Relaxed structures: Ir2Co

In Ir2Co, every Ir atom was replaced by Zn or Rh. Each began in the structure of Ir2Co, and the atoms and the lattice relaxed within its symmetry.

Ir2Co (C2/m), spin-polarized, relaxed in r2SCAN (VASP):
{"group": "C2/m", "cell": {"a": 9.71, "b": 2.697, "c": 6.302, "beta": 104.34}, "sites": [["Co", "4i", 0.028, 0, 0.3109], ["Ir", "4i", 0.136, 0.5, 0.0262], ["Ir", "4i", 0.1919, 0.5, 0.6349]]}

Ir2Co (C2/m), spin-polarized, relaxed in BEEF-vdW (VASP):
{"group": "C2/m", "cell": {"a": 9.784, "b": 2.718, "c": 6.332, "beta": 104.66}, "sites": [["Co", "4i", 0.0278, 0, 0.3092], ["Ir", "4i", 0.1363, 0.5, 0.0275], ["Ir", "4i", 0.1907, 0.5, 0.6337]]}

Zn2Co (started in C2/m), relaxed in PBEsol (VASP) (doubtful: it relaxed to a cell whose proportions differ from the given one's by over 8%):
{"group": "I4/mmm", "cell": {"a": 2.817, "c": 9.156}, "sites": [["Co", "2a", 0, 0, 0], ["Zn", "4e", 0, 0, 0.3441]]}

Zn2Co (C2/m), relaxed in BEEF-vdW (VASP):
{"group": "C2/m", "cell": {"a": 9.884, "b": 2.876, "c": 2.877, "beta": 106.91}, "sites": [["Co", "2c", 0, 0, 0.5], ["Zn", "4i", 0.1537, 0.5, 0.1536]]}

Rh2Co (C2/m), spin-polarized, relaxed in BEEF-vdW (VASP):
{"group": "C2/m", "cell": {"a": 9.752, "b": 2.7, "c": 6.318, "beta": 104.22}, "sites": [["Co", "4i", 0.0294, 0, 0.3095], ["Rh", "4i", 0.1359, 0.5, 0.0263], ["Rh", "4i", 0.188, 0.5, 0.6324]]}
